Relaxed structures: W5Mo2C7

One point defect at a time was put into W5Mo2C7: C vacancy (site 6 of 7); W vacancy (site 4 of 5); H interstitial. The perfect cell has 42 atoms. Its lattice was held, and the atoms relaxed.

W5Mo2C7 (Cm), relaxed in PBE:
{"group": "Cm", "cell": {"a": 7.605, "b": 2.922, "c": 13.224, "beta": 91.55}, "sites": [["C", "2a", 0.0006, 0, 0.8333], ["C", "2a", 0.0708, 0.5, 0.1189], ["C", "2a", 0.1428, 0, 0.4048], ["C", "2a", 0.215, 0.5, 0.6908], ["C", "2a", 0.2853, 0, 0.9762], ["C", "2a", 0.3567, 0.5, 0.2615], ["C", "2a", 0.4287, 0, 0.5479], ["Mo", "2a", 0.2142, 0.5, 0.8578], ["Mo", "2a", 0.4997, 0.5, 0.9996], ["W", "2a", 0.071, 0.5, 0.2855], ["W", "2a", 0.1432, 0, 0.5717], ["W", "2a", 0.2855, 0, 0.1421], ["W", "2a", 0.3571, 0.5, 0.4286], ["W", "2a", 0.4293, 0, 0.7148]]}

A neutral C vacancy (site 6 of 7) in W5Mo2C7 (Cm), 42-atom cell, relaxed in r2SCAN:
41
Lattice="3.7904 -4.3705 -0.0019 -3.7904 -4.3705 0.0019 0.3561 0 -13.1785" pbc="T T T"
Mo 0.341 -5.831 -13.175
Mo 0.341 -2.91 -13.175
C 1.973 -4.371 -12.855
C -1.842 -5.804 -12.833
C -1.842 -2.937 -12.833
Mo 2.441 -5.84 -11.321
Mo -1.302 -4.371 -11.283
Mo 2.441 -2.901 -11.321
C 0.291 -5.855 -10.978
C 0.291 -2.886 -10.978
W 0.824 -7.279 -9.393
W 0.804 -4.371 -9.421
W 0.824 -1.462 -9.393
C 2.423 -5.818 -9.121
C -1.379 -4.371 -9.108
C 2.423 -2.923 -9.121
W -0.868 -5.824 -7.532
W 2.924 -4.371 -7.544
W -0.868 -2.917 -7.532
C 0.745 -7.275 -7.23
C 0.747 -4.371 -7.224
C 0.745 -1.466 -7.23
W 1.243 -5.826 -5.649
W -2.544 -4.371 -5.646
W 1.243 -2.915 -5.649
C -0.936 -5.826 -5.336
C 2.859 -4.371 -5.343
C -0.936 -2.915 -5.336
W -0.437 -7.284 -3.767
W -0.437 -4.371 -3.765
W -0.437 -1.457 -3.767
C 1.182 -5.826 -3.447
C -2.609 -4.371 -3.446
C 1.182 -2.915 -3.447
W -2.126 -5.829 -1.874
W 1.663 -4.371 -1.875
W -2.126 -2.912 -1.874
C -0.498 -7.285 -1.568
C -0.508 -4.371 -1.564
C -0.498 -1.456 -1.568
Mo 3.757 -4.371 -0.015

A neutral C vacancy (site 6 of 7) in W5Mo2C7 (Cm), 42-atom cell, relaxed in PBE:
41
Lattice="3.8027 -4.3829 -0.0011 -3.8027 -4.3829 0.0011 0.3546 0 -13.2196" pbc="T T T"
Mo 0.34 -5.847 -13.214
Mo 0.34 -2.918 -13.214
C -1.85 -5.822 -12.873
C 1.979 -4.383 -12.89
C -1.85 -2.944 -12.873
Mo 2.448 -5.857 -11.356
Mo 2.448 -2.909 -11.356
Mo -1.308 -4.383 -11.322
C 0.29 -5.87 -11.015
C 0.29 -2.896 -11.015
W 0.804 -4.383 -9.452
W 0.823 -7.301 -9.428
W 0.823 -1.465 -9.428
C 2.427 -5.835 -9.151
C 2.427 -2.931 -9.151
C -1.387 -4.383 -9.141
W -0.873 -5.841 -7.558
W 2.931 -4.383 -7.568
W -0.873 -2.925 -7.558
C 0.746 -7.296 -7.254
C 0.746 -1.47 -7.254
C 0.747 -4.383 -7.247
W 1.245 -5.842 -5.667
W -2.554 -4.383 -5.665
W 1.245 -2.923 -5.667
C -0.94 -5.843 -5.353
C 2.867 -4.383 -5.359
C -0.94 -2.923 -5.353
W -0.439 -7.304 -3.777
W -0.439 -4.383 -3.775
W -0.439 -1.461 -3.777
C 1.185 -5.842 -3.457
C -2.619 -4.383 -3.456
C 1.185 -2.924 -3.457
W -2.134 -5.846 -1.878
W 1.668 -4.383 -1.877
W -2.134 -2.92 -1.878
C -0.5 -7.305 -1.569
C -0.509 -4.383 -1.566
C -0.5 -1.46 -1.569
Mo 3.771 -4.383 -0.01

A neutral W vacancy (site 4 of 5) in W5Mo2C7 (Cm), 42-atom cell, relaxed in r2SCAN:
41
Lattice="3.7904 -4.3705 -0.0019 -3.7904 -4.3705 0.0019 0.3561 0 -13.1785" pbc="T T T"
Mo 0.364 -5.828 -13.171
Mo -3.427 -4.371 -13.169
Mo 0.364 -2.913 -13.171
C -1.813 -5.823 -12.862
C 1.968 -4.371 -12.87
C -1.813 -2.918 -12.862
Mo 2.484 -5.842 -11.297
Mo -1.284 -4.371 -11.288
Mo 2.484 -2.899 -11.297
C 0.323 -5.826 -10.965
C -3.473 -4.371 -10.964
C 0.323 -2.915 -10.965
W 0.79 -7.274 -9.394
W 0.881 -4.371 -9.366
W 0.79 -1.467 -9.394
C 2.399 -5.916 -9.186
C 2.399 -2.825 -9.186
C -1.374 -4.371 -9.083
W -0.858 -5.837 -7.548
W -0.858 -2.904 -7.548
C 0.834 -7.168 -7.217
C 0.638 -4.371 -7.193
C 0.834 -1.573 -7.217
W -2.634 -4.371 -5.705
W 1.223 -5.788 -5.646
W 1.223 -2.953 -5.646
C -0.971 -5.828 -5.356
C -0.971 -2.913 -5.356
C 2.816 -4.371 -5.246
W -0.457 -7.286 -3.764
W -0.467 -4.371 -3.773
W -0.457 -1.455 -3.764
C -2.635 -4.371 -3.466
C 1.164 -5.829 -3.442
C 1.164 -2.912 -3.442
W -2.122 -5.826 -1.877
W 1.661 -4.371 -1.87
W -2.122 -2.915 -1.877
C -0.502 -7.29 -1.57
C -0.507 -4.371 -1.574
C -0.502 -1.451 -1.57

A neutral W vacancy (site 4 of 5) in W5Mo2C7 (Cm), 42-atom cell, relaxed in PBE:
41
Lattice="3.8027 -4.3829 -0.0011 -3.8027 -4.3829 0.0011 0.3546 0 -13.2196" pbc="T T T"
Mo 0.362 -5.845 -13.211
Mo -3.441 -4.383 -13.21
Mo 0.362 -2.921 -13.211
C -1.822 -5.84 -12.901
C 1.972 -4.383 -12.907
C -1.822 -2.926 -12.901
Mo 2.49 -5.858 -11.333
Mo -1.291 -4.383 -11.325
Mo 2.49 -2.908 -11.333
C 0.32 -5.842 -11.001
C -3.488 -4.383 -11.005
C 0.32 -2.924 -11.001
W 0.789 -7.298 -9.425
W 0.878 -4.383 -9.399
W 0.789 -1.468 -9.425
C 2.406 -5.934 -9.216
C 2.406 -2.832 -9.216
C -1.376 -4.383 -9.116
W -0.863 -5.857 -7.572
W -0.863 -2.909 -7.572
C 0.832 -7.192 -7.241
C 0.639 -4.383 -7.216
C 0.832 -1.574 -7.241
W 1.229 -5.806 -5.666
W -2.642 -4.383 -5.722
W 1.229 -2.96 -5.666
C -0.975 -5.843 -5.371
C -0.975 -2.923 -5.371
C 2.824 -4.383 -5.261
W -0.458 -7.306 -3.775
W -0.468 -4.383 -3.784
W -0.458 -1.46 -3.775
C 1.168 -5.845 -3.451
C -2.643 -4.383 -3.475
C 1.168 -2.921 -3.451
W -2.129 -5.842 -1.881
W 1.666 -4.383 -1.874
W -2.129 -2.923 -1.881
C -0.503 -7.31 -1.571
C -0.508 -4.383 -1.575
C -0.503 -1.456 -1.571

A neutral H interstitial in W5Mo2C7 (Cm), 42-atom cell, relaxed in r2SCAN:
43
Lattice="3.7904 -4.3705 -0.0019 -3.7904 -4.3705 0.0019 0.3561 0 -13.1785" pbc="T T T"
Mo 0.337 -5.828 -13.177
Mo 0.337 -2.913 -13.177
C -1.837 -5.826 -12.875
C 1.954 -4.371 -12.869
C -1.837 -2.915 -12.875
Mo 2.457 -5.829 -11.311
Mo -1.334 -4.371 -11.311
Mo 2.457 -2.912 -11.311
C 0.277 -5.828 -10.987
C 4.067 -4.371 -10.992
C 0.277 -2.913 -10.987
W 0.781 -7.284 -9.431
W 0.781 -4.371 -9.431
W 0.781 -1.457 -9.431
C 2.397 -5.829 -9.114
C -1.392 -4.371 -9.112
C 2.397 -2.912 -9.114
W 2.903 -4.371 -7.555
W -0.888 -5.827 -7.55
W -0.888 -2.914 -7.55
C 0.732 -7.284 -7.233
C 0.732 -4.371 -7.233
C 0.732 -1.457 -7.233
W 1.231 -5.825 -5.668
W -2.56 -4.371 -5.666
W 1.231 -2.916 -5.668
C -0.943 -5.822 -5.351
C 2.856 -4.371 -5.371
C -0.943 -2.919 -5.351
W -0.431 -7.239 -3.799
W -0.445 -4.371 -3.777
W -0.431 -1.502 -3.799
C 1.159 -5.841 -3.456
C -2.606 -4.371 -3.469
C 1.159 -2.9 -3.456
H 2.794 -4.371 -3.128
W -2.134 -5.824 -1.88
W -2.134 -2.917 -1.88
W 1.621 -4.371 -1.836
C -0.518 -7.264 -1.567
C -0.524 -4.371 -1.575
C -0.518 -1.477 -1.567
Mo 3.774 -4.371 -0.005

A neutral H interstitial in W5Mo2C7 (Cm), 42-atom cell, relaxed in PBE:
43
Lattice="3.8027 -4.3829 -0.0011 -3.8027 -4.3829 0.0011 0.3546 0 -13.2196" pbc="T T T"
Mo 0.335 -5.844 -13.216
Mo 0.335 -2.921 -13.216
C -1.847 -5.842 -12.913
C 1.956 -4.383 -12.905
C -1.847 -2.924 -12.913
Mo 2.462 -5.845 -11.347
Mo -1.341 -4.383 -11.349
Mo 2.462 -2.921 -11.347
C 0.275 -5.845 -11.024
C 4.077 -4.383 -11.028
C 0.275 -2.921 -11.024
W 0.782 -7.305 -9.463
W 0.781 -4.383 -9.463
W 0.782 -1.461 -9.463
C 2.403 -5.845 -9.145
C -1.399 -4.383 -9.144
C 2.403 -2.921 -9.145
W -0.892 -5.843 -7.575
W 2.911 -4.383 -7.579
W -0.892 -2.922 -7.575
C 0.733 -7.304 -7.258
C 0.733 -4.383 -7.257
C 0.733 -1.461 -7.258
W 1.235 -5.841 -5.686
W -2.57 -4.383 -5.685
W 1.235 -2.924 -5.686
C -0.947 -5.837 -5.369
C 2.864 -4.383 -5.387
C -0.947 -2.928 -5.369
W -0.432 -7.258 -3.811
W -0.447 -4.383 -3.788
W -0.432 -1.507 -3.811
C 1.164 -5.856 -3.466
C -2.615 -4.383 -3.48
C 1.164 -2.91 -3.466
H 2.815 -4.383 -3.123
W -2.142 -5.841 -1.884
W -2.142 -2.925 -1.884
W 1.624 -4.383 -1.839
C -0.52 -7.285 -1.569
C -0.527 -4.383 -1.576
C -0.52 -1.48 -1.569
Mo 3.785 -4.383 -0.003
